Relaxed structures: LiTaO3

Films of LiTaO3 with (11-20) faces were cut to different thicknesses. Each has the bulk's composition, and bare surfaces. The in-plane lattice was held at the bulk's, and all atoms relaxed.

The (11-20) surface of LiTaO3 (R3c), 5.2 Å film, relaxed in r2SCAN:
20
Lattice="7.5061 -0.007 0 -0.4709 5.453 0 0 0 17.6321" pbc="T T F"
Li 1.804 0.471 6.412
O 3.735 0.768 6.496
O 0.126 4.553 6.519
O 5.395 2.952 6.985
Li 4.72 5.022 6.975
O 1.701 2.424 7.274
Ta 3.604 2.237 7.573
Ta -0.25 3.15 7.581
O 7.181 1.205 8.426
O 3.605 4.193 8.405
O 3.84 1.467 9.227
O 6.946 3.932 9.206
Ta -0.014 0.424 10.051
Ta 3.369 4.963 10.059
O 1.465 5.15 10.358
O 5.631 0.225 10.647
Li 4.955 2.296 10.657
O 0.362 1.827 11.113
O 3.5 3.494 11.136
Li 1.568 3.198 11.221

The (11-20) surface of LiTaO3 (R3c), 5.2 Å film, relaxed in r2SCAN+rVV10:
20
Lattice="7.4797 -0.011 0 -0.4722 5.4356 0 0 0 17.6321" pbc="T T F"
Li 1.802 0.47 6.42
O 3.725 0.763 6.504
O 0.124 4.545 6.551
O 5.374 2.942 6.973
Li 4.739 5.026 6.986
O 1.684 2.406 7.297
Ta 3.591 2.232 7.579
Ta -0.259 3.132 7.597
O 7.114 1.172 8.404
O 3.603 4.185 8.399
O 3.839 1.467 9.233
O 6.878 3.89 9.228
Ta -0.023 0.414 10.035
Ta 3.355 4.95 10.053
O 1.448 5.124 10.335
Li 4.975 2.308 10.646
O 5.61 0.224 10.66
O 0.36 1.827 11.081
O 3.488 3.48 11.129
Li 1.565 3.187 11.212

The (11-20) surface of LiTaO3 (R3c), 7.8 Å film, relaxed in r2SCAN:
30
Lattice="7.5061 -0.007 0 -0.4709 5.453 0 0 0 20.2279" pbc="T T F"
O 0.289 3.927 6.272
O 3.518 0.864 6.939
O 5.241 3.01 6.941
Li 1.554 5.109 7.234
Li 4.847 5.303 7.381
Ta 7.101 2.816 7.486
Ta 3.559 2.445 7.827
O 1.701 2.773 8.064
O 7.044 0.898 8.162
O 3.871 4.389 8.775
O 6.779 3.758 9.065
O 4.199 1.8 9.471
O 1.516 5.433 9.48
Ta 0.009 0.057 9.976
Li 1.365 3.33 9.958
Ta 3.762 0.053 10.252
Li 5.118 3.327 10.27
O 5.269 5.43 10.748
O 0.446 1.803 10.757
O 3.026 3.762 11.163
O 0.118 4.392 11.453
O 3.291 0.901 12.066
O 5.454 2.77 12.163
Ta -0.194 2.449 12.401
Ta 3.348 2.82 12.742
Li 1.094 5.306 12.847
Li 5.307 5.106 12.994
O 7.271 0.86 13.289
O 1.487 3.013 13.286
O 4.042 3.923 13.956

The (11-20) surface of LiTaO3 (R3c), 7.8 Å film, relaxed in r2SCAN+rVV10:
30
Lattice="7.4797 -0.011 0 -0.4722 5.4356 0 0 0 20.2279" pbc="T T F"
O 0.292 3.947 6.305
O 3.521 0.856 6.942
O 5.223 3.007 6.938
Li 1.545 5.12 7.263
Li 4.83 5.276 7.371
Ta 7.078 2.807 7.495
Ta 3.549 2.438 7.833
O 1.687 2.738 8.075
O 7.003 0.882 8.171
O 3.857 4.369 8.773
O 6.743 3.726 9.082
O 4.194 1.79 9.473
O 1.501 5.406 9.465
Ta 0.004 0.057 9.974
Li 1.357 3.316 9.957
Ta 3.743 0.051 10.254
Li 5.097 3.31 10.271
O 0.454 1.795 10.755
O 5.241 5.401 10.763
O 3.003 3.732 11.146
O 0.117 4.374 11.455
O 3.263 0.888 12.057
O 5.426 2.733 12.153
Ta -0.19 2.444 12.395
Ta 3.338 2.812 12.733
Li 1.09 5.281 12.857
Li 5.285 5.114 12.965
O 7.261 0.851 13.285
O 1.483 3.013 13.29
O 4.032 3.942 13.923

The (11-20) surface of LiTaO3 (R3c), 10.4 Å film, relaxed in r2SCAN:
40
Lattice="7.5061 -0.007 0 -0.4709 5.453 0 0 0 22.8237" pbc="T T F"
O 3.738 0.809 6.637
O 0.203 4.436 6.581
O 5.44 2.91 6.89
Li 1.893 0.303 6.98
Li 4.888 5.266 7.213
O 1.711 2.364 7.55
Ta -0.229 2.991 7.528
Ta 3.689 2.334 7.625
O 6.96 0.976 8.355
O 3.783 4.259 8.49
O 6.914 3.67 9.217
O 4.162 1.596 9.255
O 1.415 5.312 9.537
Ta 7.455 0.186 9.967
Ta 3.259 5.204 10.073
Li 5.241 3.031 10.262
Li 1.16 3.274 10.399
O 5.214 5.243 10.673
O 0.337 1.655 11.085
O 3.048 3.578 11.065
O 0.101 4.381 11.739
O 3.283 0.852 11.759
O 5.449 2.517 12.15
Li 1.396 0.547 12.425
Li 5.476 0.305 12.562
Ta 3.494 2.478 12.751
Ta 7.219 2.913 12.856
O 1.651 2.586 13.287
O 7.15 0.943 13.607
O 3.927 4.322 13.569
O 4.019 1.533 14.334
O 6.724 3.702 14.469
Ta 3.453 5.061 15.198
Ta 0.006 0.264 15.296
O 1.475 5.091 15.274
Li 5.124 2.539 15.611
Li 1.657 3.03 15.844
O 5.675 0.183 15.934
O 0.438 1.71 16.243
O 3.503 3.536 16.187

The (11-20) surface of LiTaO3 (R3c), 10.4 Å film, relaxed in r2SCAN+rVV10:
40
Lattice="7.4797 -0.011 0 -0.4722 5.4356 0 0 0 22.8237" pbc="T T F"
O 0.186 4.432 6.617
O 3.701 0.783 6.698
O 5.416 2.881 6.891
Li 1.873 0.262 7.18
Li 4.892 5.257 7.23
O 1.701 2.378 7.622
Ta -0.237 2.977 7.551
Ta 3.676 2.326 7.652
O 6.925 0.959 8.375
O 3.807 4.248 8.52
O 6.87 3.649 9.241
O 4.163 1.603 9.287
O 1.412 5.301 9.489
Ta 7.431 0.177 9.989
Ta 3.246 5.199 10.083
Li 5.205 3.042 10.251
Li 1.164 3.247 10.363
O 5.193 5.23 10.704
O 0.362 1.652 11.098
O 3.013 3.565 11.064
O 0.126 4.37 11.726
O 3.249 0.847 11.76
O 5.429 2.512 12.12
Li 1.4 0.529 12.461
Li 5.441 0.324 12.572
Ta 3.482 2.481 12.74
Ta 7.195 2.895 12.834
O 1.648 2.584 13.334
O 3.927 4.321 13.536
O 7.106 0.931 13.583
O 4.043 1.53 14.304
O 6.689 3.677 14.449
Ta 3.44 5.044 15.171
O 1.465 5.095 15.202
Ta -0.001 0.259 15.273
Li 5.129 2.539 15.593
Li 1.637 2.98 15.643
O 5.652 0.163 15.933
O 3.465 3.501 16.126
O 0.423 1.714 16.207
